Relaxed structures: La2Ir3RhGe4

One point defect at a time was put into La2Ir3RhGe4: Ge vacancy (site 3 of 3); La vacancy; H interstitial. The perfect cell has 30 atoms. Its lattice was held, and the atoms relaxed.

A neutral Ge vacancy (site 3 of 3) in La2Ir3RhGe4 (P-4m2), 30-atom cell, relaxed in r2SCAN:
29
Lattice="4.299 4.299 0 -8.5979 4.299 0 0 0 10.1217" pbc="T T T"
Ir -2.134 2.148 0.033
Ir 2.134 2.151 0.033
Ge 2.149 4.299 1.243
Ge -6.47 4.306 1.267
Ge -2.128 4.292 1.267
La -4.306 2.158 2.504
La -4.292 6.44 2.504
La 0 2.149 2.574
Ir 2.149 4.299 3.737
Ir -6.439 4.302 3.769
Ir -2.159 4.296 3.769
Ge 0.009 4.38 5.048
Ge -4.308 8.516 5.048
Ge -2.235 2.134 5.057
Ge -4.299 4.299 5.099
Ge -2.149 6.448 5.083
Ge -6.363 6.464 5.057
Ir 0 2.149 6.108
Ir -4.333 2.171 6.428
Ir -4.265 6.427 6.428
La -2.041 4.172 7.597
La 2.149 4.299 7.619
La -6.557 4.426 7.597
Ge 0.015 6.42 8.897
Ge -4.314 6.477 8.897
Rh -0.002 0.074 10.118
Rh 0.002 4.225 10.118
Rh -4.299 4.299 10.116
Ir -2.149 6.448 10.118

A neutral Ge vacancy (site 3 of 3) in La2Ir3RhGe4 (P-4m2), 30-atom cell, relaxed in PBEsol:
29
Lattice="4.2632 4.2632 0 -8.5264 4.2632 0 0 0 10.0914" pbc="T T T"
Ir -2.06 2.13 0.004
Ir 2.06 2.133 0.004
Ge 2.132 4.263 1.249
Ge -6.415 4.268 1.269
Ge -2.111 4.258 1.269
La -4.253 2.126 2.486
La -4.273 6.401 2.486
La 0 2.132 2.563
Ir -6.391 4.27 3.749
Ir -2.136 4.256 3.749
Ir 2.132 4.263 3.727
Ge 0.008 4.312 5.042
Ge -4.271 8.478 5.042
Ge -2.183 2.118 5.05
Ge -4.263 4.263 5.07
Ge -6.343 6.408 5.05
Ge -2.132 6.395 5.056
Ir 0 2.132 6.206
Ir -4.289 2.147 6.404
Ir -4.238 6.38 6.404
La -2.059 4.177 7.577
La -6.468 4.349 7.577
La 2.132 4.263 7.604
Ge -4.295 6.435 8.873
Ge 0.032 6.354 8.873
Rh -0.005 0.116 10.061
Rh 0.005 4.147 10.061
Rh -4.263 4.263 10.081
Ir -2.132 6.395 10.084

A neutral La vacancy in La2Ir3RhGe4 (P-4m2), 30-atom cell, relaxed in r2SCAN:
29
Lattice="4.299 4.299 0 -8.5979 4.299 0 0 0 10.1217" pbc="T T T"
Rh -0.001 0.002 0.03
Ir -2.157 2.145 0.016
Rh 0.001 4.297 0.03
Ir -6.441 6.453 0.016
Ge -6.459 4.312 1.293
Ge -2.138 4.286 1.293
Ge 2.149 4.299 1.304
La 0.007 6.441 2.587
La -4.306 6.456 2.587
Ir -6.465 4.317 3.764
Ir -2.133 4.281 3.764
Ir 2.149 4.299 3.782
Ge -0.006 0.059 5.029
Ge -2.092 2.141 5.027
Ge 2.092 2.158 5.027
Ge 0.006 4.24 5.029
Ge -4.299 4.299 5.038
Ge -2.149 6.448 5.036
Ir 0.011 6.438 6.318
Ir -4.31 6.459 6.318
Ir 0 2.149 6.418
La -6.45 4.3 7.535
La -2.148 4.298 7.535
La 2.149 4.299 7.554
Ge 0.012 6.43 8.837
Ge -4.311 6.467 8.837
Ge 0 2.149 8.887
Rh -4.299 4.299 10.113
Ir -2.149 6.448 10.112

A neutral La vacancy in La2Ir3RhGe4 (P-4m2), 30-atom cell, relaxed in PBEsol:
29
Lattice="4.2632 4.2632 0 -8.5264 4.2632 0 0 0 10.0914" pbc="T T T"
Ir -2.142 2.127 0.01
Rh 0.002 4.265 0.02
Rh 4.261 4.261 0.02
Ir -6.384 6.399 0.01
Ge -2.12 4.25 1.296
Ge -6.406 4.277 1.296
Ge 2.132 4.263 1.308
La -4.267 6.398 2.573
La 0.004 6.392 2.573
Ir -2.117 4.247 3.748
Ir -6.41 4.28 3.748
Ir 2.132 4.263 3.765
Ge -0.005 0.053 5.018
Ge -2.08 2.124 5.016
Ge 2.08 2.139 5.016
Ge 0.005 4.21 5.018
Ge -4.263 4.263 5.024
Ge -2.132 6.395 5.023
Ir -4.274 6.406 6.306
Ir 0.011 6.384 6.306
Ir 0 2.132 6.408
La -6.397 4.265 7.519
La -2.13 4.261 7.519
La 2.132 4.263 7.539
Ge -4.271 6.408 8.798
Ge 0.008 6.382 8.798
Ge 0 2.132 8.857
Rh -4.263 4.263 10.083
Ir -2.132 6.395 10.083

A neutral H interstitial in La2Ir3RhGe4 (P-4m2), 30-atom cell, relaxed in r2SCAN:
31
Lattice="4.299 4.299 0 -8.5979 4.299 0 0 0 10.1217" pbc="T T T"
Rh -4.301 4.295 0.019
Rh 0.002 4.296 0.019
Ir -6.448 6.445 0.05
Rh -4.299 8.594 0.023
Ge -6.452 4.232 1.326
Ge -2.149 4.295 1.313
Ge 2.153 4.359 1.326
H -6.448 6.445 1.681
La -0.03 2.16 2.644
La -4.269 6.43 2.644
La 0 6.445 2.606
Ir -6.445 4.264 3.805
Ir -2.149 4.295 3.784
Ir 2.146 4.326 3.805
Ge -2.173 2.159 5.091
Ge -4.3 4.279 5.084
Ge 0.001 4.311 5.084
Ge -6.448 6.445 5.066
Ge -2.126 6.431 5.091
Ge -4.299 8.594 5.079
Ir -0.018 2.152 6.341
Ir -4.281 6.438 6.341
Ir 0 6.445 6.396
La -6.449 4.323 7.553
La -2.149 4.295 7.551
La 2.15 4.267 7.553
Ge 0.04 2.143 8.814
Ge -4.339 6.448 8.814
Ge 0 6.445 8.856
Ir -2.126 2.168 10.119
Ir -2.173 6.422 10.119

A neutral H interstitial in La2Ir3RhGe4 (P-4m2), 30-atom cell, relaxed in PBEsol:
31
Lattice="4.2632 4.2632 0 -8.5264 4.2632 0 0 0 10.0914" pbc="T T T"
Rh -4.264 4.26 0.018
Rh 0.001 4.259 0.018
Ir -6.395 6.391 0.046
Rh -4.263 8.523 0.022
Ge -6.397 4.201 1.326
Ge -2.132 4.259 1.317
Ge 2.134 4.318 1.326
H -6.395 6.391 1.703
La -0.033 2.14 2.627
La -4.23 6.379 2.627
La 0 6.391 2.593
Ir -6.391 4.232 3.784
Ir -2.132 4.259 3.768
Ir 2.128 4.287 3.784
Ge -2.154 2.139 5.074
Ge -4.264 4.246 5.068
Ge 0.001 4.273 5.068
Ge -6.395 6.391 5.05
Ge -2.109 6.38 5.074
Ge -4.263 8.523 5.063
Ir -0.018 2.134 6.33
Ir -4.245 6.385 6.33
Ir 0 6.391 6.381
La 2.132 4.232 7.538
La -6.395 4.287 7.538
La -2.132 4.259 7.53
Ge 0.038 2.124 8.784
Ge -4.302 6.394 8.784
Ge 0 6.391 8.823
Ir -2.11 2.151 10.087
Ir -2.154 6.368 10.087
